Relaxed structures: AlB3N4

In AlB3N4, every Al atom was replaced by Sc, In or Sb. Each began in the structure of AlB3N4, and the atoms and the lattice relaxed within its symmetry.

AlB3N4 (Pmm2), unstable to distortion according to a learned potential, relaxed in rev-vdW-DF2 (VASP):
{"group": "Pmm2", "cell": {"a": 2.646, "b": 6.386, "c": 4.717}, "sites": [["Al", "1a", 0, 0, 0.9815], ["B", "1b", 0, 0.5, 0.6773], ["B", "1c", 0.5, 0, 0.4857], ["B", "1d", 0.5, 0.5, 0.1814], ["N", "1a", 0, 0, 0.6208], ["N", "1b", 0, 0.5, 0.3457], ["N", "1c", 0.5, 0, 0.1955], ["N", "1d", 0.5, 0.5, 0.8455]]}

ScB3N4 (Pmm2), unstable to distortion according to a learned potential, relaxed in rev-vdW-DF2 (VASP):
{"group": "Pmm2", "cell": {"a": 2.628, "b": 5.183, "c": 5.564}, "sites": [["B", "1b", 0, 0.5, 0.6819], ["B", "1c", 0.5, 0, 0.4566], ["B", "1d", 0.5, 0.5, 0.2892], ["N", "1a", 0, 0, 0.5782], ["N", "1b", 0, 0.5, 0.3822], ["N", "1c", 0.5, 0, 0.1978], ["N", "1d", 0.5, 0.5, 0.802], ["Sc", "1a", 0, 0, 0.9453]]}

InB3N4 (Pmm2), unstable to distortion according to a learned potential, relaxed in rev-vdW-DF2 (VASP):
{"group": "Pmm2", "cell": {"a": 2.658, "b": 5.852, "c": 5.492}, "sites": [["B", "1b", 0, 0.5, 0.6907], ["B", "1c", 0.5, 0, 0.458], ["B", "1d", 0.5, 0.5, 0.285], ["In", "1a", 0, 0, 0.9398], ["N", "1a", 0, 0, 0.5784], ["N", "1b", 0, 0.5, 0.3763], ["N", "1c", 0.5, 0, 0.2055], ["N", "1d", 0.5, 0.5, 0.7996]]}

SbB3N4 (Pmm2), held on the lattice of AlB3N4, relaxed in rev-vdW-DF2 (VASP):
{"group": "Pmm2", "cell": {"a": 2.646, "b": 6.386, "c": 4.717}, "sites": [["B", "1b", 0, 0.5, 0.5712], ["B", "1c", 0.5, 0, 0.6111], ["B", "1d", 0.5, 0.5, 0.0712], ["N", "1a", 0, 0, 0.6857], ["N", "1b", 0, 0.5, 0.2425], ["N", "1c", 0.5, 0, 0.3395], ["N", "1d", 0.5, 0.5, 0.7383], ["Sb", "1a", 0, 0, 0.0737]]}
